Relaxed structures: InGaAlSb3

In InGaAlSb3, every In atom was replaced by As, Au or Tl. Each began in the structure of InGaAlSb3, and the atoms and the lattice relaxed within its symmetry.

TlGaAlSb3 (Imm2), held on the lattice of InGaAlSb3, relaxed in PBEsol (VASP):
{"group": "Imm2", "cell": {"a": 4.43, "b": 4.437, "c": 18.781}, "sites": [["Al", "2a", 0, 0, 0.6624], ["Ga", "2a", 0, 0, 0.004], ["Sb", "2b", 0, 0.5, 0.0827], ["Sb", "2b", 0, 0.5, 0.4263], ["Sb", "2b", 0, 0.5, 0.7407], ["Tl", "2a", 0, 0, 0.3338]]}
